Relaxed structures: Al2Cu

Films of Al2Cu with (001) faces were cut to different thicknesses. Each has the bulk's composition, and bare surfaces. Indices refer to the conventional cell of the ordered crystal (P2/m). On the cubic axes of the simpler crystal in which Al and Cu aren't told apart, (001) is of the type {111}. The in-plane lattice was held at the bulk's, and all atoms relaxed.

Al2Cu (P2/m), relaxed in PBEsol (GPAW):
{"group": "P2/m", "cell": {"a": 4.69, "b": 2.79, "c": 6.546, "beta": 91.92}, "sites": [["Al", "1f", 0, 0.5, 0.5], ["Al", "1g", 0.5, 0, 0.5], ["Al", "2m", 0.1984, 0, 0.8514], ["Cu", "2n", 0.3143, 0.5, 0.1764]]}

The (001) surface of Al2Cu (P2/m), 6.5 Å film, relaxed in PBEsol (GPAW):
6
Lattice="4.6925 0 0 0 2.7919 0 0 0 17.6057" pbc="T T F"
Al 3.716 0 6.444
Cu 1.372 1.396 6.722
Al 2.241 0 8.803
Al 4.587 1.396 8.803
Cu 3.11 1.396 10.884
Al 0.766 0 11.162

The (001) surface of Al2Cu (P2/m), 13.1 Å film, relaxed in PBEsol (GPAW):
12
Lattice="4.6925 0 0 0 2.7919 0 0 0 24.1481" pbc="T T F"
Al 3.747 0 6.505
Cu 1.389 1.396 6.757
Al 2.231 0 8.803
Al 4.565 1.396 8.832
Cu 3.038 1.396 10.946
Al 0.755 0 11.102
Al 3.516 0 13.046
Cu 1.233 1.396 13.202
Al 2.04 0 15.345
Al 4.398 1.396 15.316
Cu 2.882 1.396 17.392
Al 0.523 0 17.643

The (001) surface of Al2Cu (P2/m), 19.6 Å film, relaxed in PBEsol (GPAW):
18
Lattice="4.6925 0 0 0 2.7919 0 0 0 30.6906" pbc="T T F"
Al 3.784 0 6.439
Cu 1.432 1.396 6.698
Al 2.264 0 8.752
Al 4.607 1.396 8.784
Cu 3.071 1.396 10.891
Al 0.789 0 11.094
Al 3.513 0 13.017
Cu 1.221 1.396 13.227
Al 2.03 0 15.345
Al 4.376 1.396 15.345
Cu 2.839 1.396 17.464
Al 0.547 0 17.673
Al 3.27 0 19.597
Cu 0.989 1.396 19.8
Al 1.795 0 21.939
Al 4.145 1.396 21.906
Cu 2.627 1.396 23.993
Al 0.275 0 24.252
